Relaxed structures: Sr4Sb2O

Shear strain was applied to Sr4Sb2O between [100] and [001]. The strain is the decrease of the right angle between them, in hundredths of a radian. Indices refer to the conventional cell of the ordered crystal (I4/mmm). Only the atoms relaxed in the strained cells.

Sr4Sb2O (I4/mmm), +2.25% shear strain between [100] and [001], relaxed in PBEsol (VASP):
{"group": "C2/m", "cell": {"a": 17.707, "b": 4.938, "c": 4.938, "beta": 104.9}, "sites": [["O", "2d", 0, 0.5, 0.5], ["Sb", "4i", 0.1381, 0, 0.1314], ["Sr", "2b", 0, 0.5, 0], ["Sr", "2c", 0, 0, 0.5], ["Sr", "4i", 0.1681, 0.5, 0.6625]]}

Sr4Sb2O (I4/mmm), +4.5% shear strain between [100] and [001], relaxed in PBEsol (VASP):
{"group": "C2/m", "cell": {"a": 17.603, "b": 4.938, "c": 4.939, "beta": 103.7}, "sites": [["O", "2d", 0, 0.5, 0.5], ["Sb", "4i", 0.1382, 0, 0.1247], ["Sr", "2b", 0, 0.5, 0], ["Sr", "2c", 0, 0, 0.5], ["Sr", "4i", 0.1681, 0.5, 0.6568]]}

Sr4Sb2O (I4/mmm), +6.75% shear strain between [100] and [001], relaxed in PBEsol (VASP):
{"group": "C2/m", "cell": {"a": 17.5, "b": 4.938, "c": 4.941, "beta": 102.5}, "sites": [["O", "2d", 0, 0.5, 0.5], ["Sb", "4i", 0.1384, 0, 0.1181], ["Sr", "2b", 0, 0.5, 0], ["Sr", "2c", 0, 0, 0.5], ["Sr", "4i", 0.1681, 0.5, 0.6509]]}
